Relaxed structures: In7P4As3

In In7P4As3, one In atom in 21 (site 1 of 7) was replaced by Ru, Cd or Sn. All runs used one cell of 42 atoms, in which the atoms and the lattice relaxed.

Ru substituting for In (site 1 of 7) in In7P4As3 (R3m), 1 in 21, spin-polarized, relaxed in r2SCAN:
42
Lattice="0 7.3275 0.001 -6.3361 -3.6638 -0.0005 0 -2.4394 24.0366" pbc="T T T"
As -4.411 -2.546 0.69
As -1.926 1.118 0.691
As 0 5.086 0.691
In -4.253 -2.459 3.351
In -2.083 1.205 3.351
In 0 4.913 3.351
As -2.132 -1.233 4.283
As -4.204 2.431 4.283
As 0 2.465 4.289
In -2.119 -1.227 6.927
In -4.217 2.436 6.927
In 0 2.448 6.931
P 0 -0.002 7.737
P -4.224 0 7.759
P -2.112 3.664 7.759
In -4.225 0.002 10.32
In 0 -0.002 10.305
In -2.111 3.665 10.321
P -4.227 -2.442 11.136
P -2.11 1.222 11.137
P 0 4.889 11.148
In -4.226 -2.44 13.694
In -2.11 1.223 13.695
In 0 4.89 13.71
As -2.118 -1.215 14.631
As -4.218 2.449 14.631
As 0 2.444 14.631
In -2.12 -1.211 17.272
In 0 2.439 17.272
In -4.216 2.453 17.272
P -4.24 0.016 18.094
P 0 -0.011 18.094
P -2.096 3.679 18.095
In -4.25 0.017 20.664
In 0 -0.026 20.664
In -2.086 3.681 20.664
P -4.223 -2.439 21.414
P -2.113 1.225 21.415
P 0 4.89 21.674
Ru 0 4.883 23.929
In -4.221 -2.442 23.954
In -2.115 1.221 23.954

Ru substituting for In (site 1 of 7) in In7P4As3 (R3m), 1 in 21, spin-polarized, relaxed in PBEsol (doubtful: it relaxed to a cell whose proportions differ from the given one's by over 8%):
42
Lattice="0 7.2937 0 -6.3135 -3.6469 0 0 -2.4314 23.9475" pbc="T T T"
As -4.404 -2.544 0.69
As -1.91 1.103 0.69
As 0 5.086 0.691
In -4.237 -2.448 3.345
In -2.076 1.198 3.345
In 0 4.894 3.346
As -2.125 -1.228 4.275
As -4.188 2.419 4.275
As 0 2.454 4.275
In -2.112 -1.221 6.914
In -4.201 2.426 6.913
In 0 2.438 6.913
P -4.21 0 7.734
P 0 -0.001 7.709
P -2.103 3.647 7.734
In -4.211 0.001 10.287
In 0 -0.003 10.27
In -2.103 3.648 10.287
P -4.211 -2.432 11.093
P -2.102 1.215 11.093
P 0 4.865 11.106
In -4.211 -2.432 13.64
In -2.102 1.215 13.64
In 0 4.865 13.656
As -2.111 -1.213 14.577
As -4.203 2.434 14.577
As 0 2.428 14.577
In -2.113 -1.21 17.207
In -4.2 2.437 17.207
In 0 2.423 17.207
P -4.225 0.01 18.024
P 0 -0.016 18.023
P -2.089 3.657 18.024
In -4.233 0.013 20.58
In 0 -0.029 20.58
In -2.08 3.66 20.58
P -4.209 -2.431 21.331
P -2.105 1.216 21.331
P 0 4.862 21.583
Ru 0 4.861 23.82
In -4.209 -2.432 23.857
In -2.104 1.214 23.856

Cd substituting for In (site 1 of 7) in In7P4As3 (R3m), 1 in 21, relaxed in r2SCAN:
42
Lattice="0 7.3296 0.0151 -6.3502 -3.6648 -0.0076 0.0002 -2.3933 24.2134" pbc="T T T"
As -4.251 -2.456 0.818
As -2.1 1.209 0.826
As 0 4.894 0.831
In -4.22 -2.413 3.429
In -2.13 1.252 3.437
In 0 4.9 3.447
As -2.108 -1.196 4.386
As -4.242 2.469 4.393
As 0 2.453 4.389
In -2.115 -1.193 7.019
In -4.235 2.472 7.027
In 0 2.47 7.025
P -4.233 0.025 7.845
P 0 0.026 7.85
P -2.117 3.69 7.852
In -4.233 0.026 10.406
In 0 0.028 10.41
In -2.117 3.691 10.414
P -4.233 -2.419 11.225
P -2.117 1.246 11.232
P 0 4.91 11.236
In -4.233 -2.415 13.786
In -2.117 1.25 13.793
In 0 4.914 13.795
As -2.114 -1.197 14.71
As -4.235 2.468 14.717
As 0 2.47 14.718
In -2.111 -1.195 17.357
In -4.238 2.469 17.364
In 0 2.476 17.366
P -4.227 0.023 18.166
P 0 0.033 18.17
P -2.123 3.687 18.173
In -4.242 0.034 20.742
In 0 0.019 20.749
In -2.108 3.699 20.75
P 0 4.909 21.53
P -4.232 -2.416 21.561
P -2.118 1.249 21.569
In -4.229 -2.388 24.134
In -2.12 1.277 24.142
Cd 0 4.942 24.066

Cd substituting for In (site 1 of 7) in In7P4As3 (R3m), 1 in 21, relaxed in PBEsol (doubtful: it relaxed to a cell whose proportions differ from the given one's by over 8%):
42
Lattice="0 7.2972 0.0135 -6.3203 -3.6485 -0.0071 0.0015 -2.3877 24.0984" pbc="T T T"
As -4.241 -2.45 0.807
As -2.079 1.199 0.814
As 0 4.888 0.819
In -4.199 -2.408 3.409
In -2.119 1.241 3.416
In 0.001 4.871 3.424
As -2.097 -1.196 4.365
As 0.001 2.436 4.368
As -4.222 2.453 4.371
In -2.104 -1.195 6.988
In -4.214 2.453 6.995
In 0.001 2.452 6.993
P -4.213 0.018 7.807
P 0.001 0.019 7.812
P -2.106 3.667 7.814
In -4.212 0.021 10.357
In 0.001 0.023 10.36
In -2.107 3.669 10.364
P -4.212 -2.412 11.17
P -2.107 1.236 11.177
P 0.001 4.884 11.179
In -4.212 -2.406 13.718
In -2.106 1.243 13.725
In 0.001 4.891 13.726
As -2.104 -1.193 14.643
As -4.215 2.456 14.649
As 0.001 2.458 14.65
In -2.101 -1.189 17.279
In -4.218 2.46 17.286
In 0.001 2.467 17.287
P -4.206 0.024 18.082
P 0.001 0.035 18.086
P -2.113 3.673 18.089
In -4.22 0.035 20.646
In 0.001 0.022 20.652
In -2.099 3.683 20.652
P 0.001 4.89 21.431
P -4.212 -2.404 21.459
P -2.107 1.245 21.466
Cd 0.002 4.913 23.941
In -4.209 -2.383 24.02
In -2.108 1.265 24.027

Sn substituting for In (site 1 of 7) in In7P4As3 (R3m), 1 in 21, relaxed in r2SCAN:
42
Lattice="0 7.3615 0.0052 -6.387 -3.6807 -0.0026 0 -2.4366 24.2208" pbc="T T T"
As -4.231 -2.441 0.822
As -2.156 1.239 0.825
As 0 4.881 0.825
In -4.259 -2.444 3.488
In -2.128 1.237 3.49
In 0 4.924 3.491
As -2.129 -1.218 4.392
As -4.258 2.463 4.395
As 0 2.464 4.392
In -2.128 -1.213 7.051
In -4.259 2.468 7.054
In 0 2.468 7.052
P -4.258 0.011 7.85
P 0 0.013 7.853
P -2.129 3.692 7.852
In -4.258 0.011 10.423
In 0 0.012 10.426
In -2.129 3.692 10.425
P -4.256 -2.444 11.228
P -2.131 1.236 11.231
P 0 4.915 11.232
In -4.257 -2.444 13.789
In -2.13 1.237 13.791
In 0 4.917 13.794
As -2.129 -1.219 14.71
As -4.258 2.461 14.712
As 0 2.459 14.713
In -2.13 -1.219 17.348
In -4.257 2.462 17.351
In 0 2.458 17.351
P -4.262 0.006 18.161
P 0 0 18.165
P -2.125 3.687 18.164
In -4.249 0.002 20.716
In 0 0.015 20.72
In -2.138 3.683 20.719
P -4.257 -2.448 21.527
P -2.13 1.233 21.53
P 0 4.909 21.553
In -4.258 -2.434 24.067
In -2.129 1.247 24.069
Sn 0 4.928 24.131

Sn substituting for In (site 1 of 7) in In7P4As3 (R3m), 1 in 21, relaxed in PBEsol (doubtful: it relaxed to a cell whose proportions differ from the given one's by over 8%):
42
Lattice="0 7.3247 0.008 -6.3617 -3.6623 -0.004 -0.0001 -2.4152 24.1121" pbc="T T T"
As -4.214 -2.43 0.82
As -2.147 1.232 0.824
As 0 4.857 0.824
In -4.245 -2.431 3.475
In -2.117 1.232 3.478
In 0 4.906 3.48
As -2.122 -1.212 4.379
As -4.24 2.45 4.383
As 0 2.455 4.379
In -2.12 -1.203 7.028
In -4.242 2.459 7.032
In 0 2.459 7.028
P -4.241 0.012 7.817
P 0 0.016 7.819
P -2.12 3.675 7.821
In -4.242 0.015 10.378
In 0 0.016 10.38
In -2.12 3.678 10.382
P -4.24 -2.429 11.175
P -2.122 1.233 11.179
P 0 4.893 11.182
In -4.24 -2.426 13.722
In -2.121 1.236 13.726
In 0 4.898 13.731
As -2.121 -1.209 14.644
As -4.241 2.454 14.648
As 0 2.451 14.649
In -2.122 -1.204 17.271
In -4.24 2.458 17.275
In 0 2.454 17.276
P -4.246 0.013 18.079
P 0 0.006 18.084
P -2.116 3.675 18.083
In -4.232 0.011 20.622
In 0 0.022 20.628
In -2.129 3.673 20.626
P -4.241 -2.429 21.423
P -2.121 1.234 21.427
P 0 4.89 21.453
In -4.241 -2.41 23.95
In -2.121 1.252 23.954
Sn 0 4.914 24.02
